Relaxed structures: HfTa3C2

One point defect at a time was put into HfTa3C2: C vacancy; Hf vacancy; Ta vacancy (6-fold site). The perfect cell has 48 atoms. Its lattice was held, and the atoms relaxed.

HfTa3C2 (P63/mmc), relaxed in r2SCAN:
{"group": "P6_3/mmc", "cell": {"a": 3.134, "c": 20.23}, "sites": [["C", "4f", "1/3", "2/3", 0.0649], ["Hf", "2b", 0, 0, 0.25], ["Ta", "2a", 0, 0, 0], ["Ta", "4f", "1/3", "2/3", 0.6253]]}

A neutral C vacancy in HfTa3C2 (P63/mmc), 48-atom cell, relaxed in r2SCAN:
{"group": "P3m1", "cell": {"a": 6.268, "c": 20.23}, "sites": [["C", "1a", 0, 0, 0.0657], ["C", "1b", "1/3", "2/3", 0.5621], ["C", "1b", "1/3", "2/3", 0.9354], ["C", "3d", 0.3331, 0.1666, 0.5642], ["C", "3d", 0.3334, 0.1667, 0.9354], ["C", "3d", 0.5, 0, 0.0655], ["C", "3d", 0.5003, 0.0006, 0.4346], ["Hf", "1c", "2/3", "1/3", 0.253], ["Hf", "1c", "2/3", "1/3", 0.7501], ["Hf", "3d", 0.1665, 0.3331, 0.7493], ["Hf", "3d", 0.1689, 0.3378, 0.251], ["Ta", "1a", 0, 0, 0.6229], ["Ta", "1a", 0, 0, 0.8748], ["Ta", "1b", "1/3", "2/3", 0.1258], ["Ta", "1b", "1/3", "2/3", 0.3769], ["Ta", "1c", "2/3", "1/3", 0.0004], ["Ta", "1c", "2/3", "1/3", 0.4983], ["Ta", "3d", 0.0001, 0.5001, 0.6241], ["Ta", "3d", 0.0003, 0.5001, 0.875], ["Ta", "3d", 0.1666, 0.3332, 0.0005], ["Ta", "3d", 0.169, 0.3379, 0.5003], ["Ta", "3d", 0.3315, 0.1657, 0.3741], ["Ta", "3d", 0.3335, 0.1668, 0.1259]]}

A neutral C vacancy in HfTa3C2 (P63/mmc), 48-atom cell, relaxed in PBEsol:
{"group": "P3m1", "cell": {"a": 6.224, "c": 20.134}, "sites": [["C", "1a", 0, 0, 0.0659], ["C", "1b", "1/3", "2/3", 0.5623], ["C", "1b", "1/3", "2/3", 0.9353], ["C", "3d", 0.3331, 0.1666, 0.5641], ["C", "3d", 0.3335, 0.1667, 0.9353], ["C", "3d", 0.5001, 0.0002, 0.0658], ["C", "3d", 0.5003, 0.0006, 0.4344], ["Hf", "1c", "2/3", "1/3", 0.2534], ["Hf", "1c", "2/3", "1/3", 0.75], ["Hf", "3d", 0.166, 0.332, 0.7491], ["Hf", "3d", 0.1691, 0.3382, 0.2512], ["Ta", "1a", 0, 0, 0.623], ["Ta", "1a", 0, 0, 0.8749], ["Ta", "1b", "1/3", "2/3", 0.1258], ["Ta", "1b", "1/3", "2/3", 0.3768], ["Ta", "1c", "2/3", "1/3", 0.0005], ["Ta", "1c", "2/3", "1/3", 0.4982], ["Ta", "3d", 0.0003, 0.5002, 0.875], ["Ta", "3d", 0.0004, 0.5002, 0.6241], ["Ta", "3d", 0.1666, 0.3332, 0.0005], ["Ta", "3d", 0.1688, 0.3377, 0.5002], ["Ta", "3d", 0.3307, 0.1654, 0.374], ["Ta", "3d", 0.3336, 0.1668, 0.126]]}

A neutral Hf vacancy in HfTa3C2 (P63/mmc), 48-atom cell, relaxed in r2SCAN:
{"group": "P-6m2", "cell": {"a": 6.268, "c": 20.23}, "sites": [["C", "2h", "1/3", "2/3", 0.1822], ["C", "2i", "2/3", "1/3", 0.3138], ["C", "6n", 0.1669, 0.3338, 0.3135], ["C", "6n", 0.3322, 0.1661, 0.1834], ["Hf", "1b", 0, 0, 0.5], ["Hf", "3j", 0.5066, 0.0132, 0], ["Hf", "3k", 0.5003, 0.0006, 0.5], ["Ta", "2g", 0, 0, 0.249], ["Ta", "2h", "1/3", "2/3", 0.3744], ["Ta", "2i", "2/3", "1/3", 0.1231], ["Ta", "6n", 0.0001, 0.5001, 0.2481], ["Ta", "6n", 0.1659, 0.3317, 0.1229], ["Ta", "6n", 0.3334, 0.1667, 0.3742]]}

A neutral Hf vacancy in HfTa3C2 (P63/mmc), 48-atom cell, relaxed in PBEsol:
{"group": "P-6m2", "cell": {"a": 6.224, "c": 20.134}, "sites": [["C", "2h", "1/3", "2/3", 0.182], ["C", "2i", "2/3", "1/3", 0.3139], ["C", "6n", 0.1668, 0.3337, 0.3136], ["C", "6n", 0.3323, 0.1661, 0.183], ["Hf", "1b", 0, 0, 0.5], ["Hf", "3j", 0.5066, 0.0132, 0], ["Hf", "3k", 0.0006, 0.5003, 0.5], ["Ta", "2g", 0, 0, 0.2488], ["Ta", "2h", "1/3", "2/3", 0.3743], ["Ta", "2i", "2/3", "1/3", 0.123], ["Ta", "6n", 0.0002, 0.5001, 0.248], ["Ta", "6n", 0.166, 0.332, 0.1227], ["Ta", "6n", 0.3333, 0.1667, 0.3741]]}

A neutral Ta vacancy (6-fold site) in HfTa3C2 (P63/mmc), 48-atom cell, relaxed in r2SCAN:
{"group": "P-3m1", "cell": {"a": 6.268, "c": 20.23}, "sites": [["C", "2d", "1/3", "2/3", 0.065], ["C", "2d", "1/3", "2/3", 0.4358], ["C", "6i", 0.1665, 0.333, 0.935], ["C", "6i", 0.1722, 0.3443, 0.5665], ["Hf", "2c", 0, 0, 0.2516], ["Hf", "6i", 0.0006, 0.5003, 0.7496], ["Ta", "1a", 0, 0, 0], ["Ta", "2d", "1/3", "2/3", 0.6283], ["Ta", "2d", "1/3", "2/3", 0.8748], ["Ta", "3e", 0, 0.5, 0], ["Ta", "3f", 0, 0.5, 0.5], ["Ta", "6i", 0.1629, 0.3257, 0.3789], ["Ta", "6i", 0.1666, 0.3333, 0.1256]]}

A neutral Ta vacancy (6-fold site) in HfTa3C2 (P63/mmc), 48-atom cell, relaxed in PBEsol:
{"group": "P-3m1", "cell": {"a": 6.224, "c": 20.134}, "sites": [["C", "2d", "1/3", "2/3", 0.0652], ["C", "2d", "1/3", "2/3", 0.4355], ["C", "6i", 0.1665, 0.3331, 0.9347], ["C", "6i", 0.171, 0.3421, 0.566], ["Hf", "2c", 0, 0, 0.2513], ["Hf", "6i", 0.001, 0.5005, 0.2513], ["Ta", "1a", 0, 0, 0], ["Ta", "2d", "1/3", "2/3", 0.6281], ["Ta", "2d", "1/3", "2/3", 0.8746], ["Ta", "3e", 0, 0.5, 0], ["Ta", "3f", 0, 0.5, 0.5], ["Ta", "6i", 0.163, 0.326, 0.3783], ["Ta", "6i", 0.1667, 0.3334, 0.1256]]}
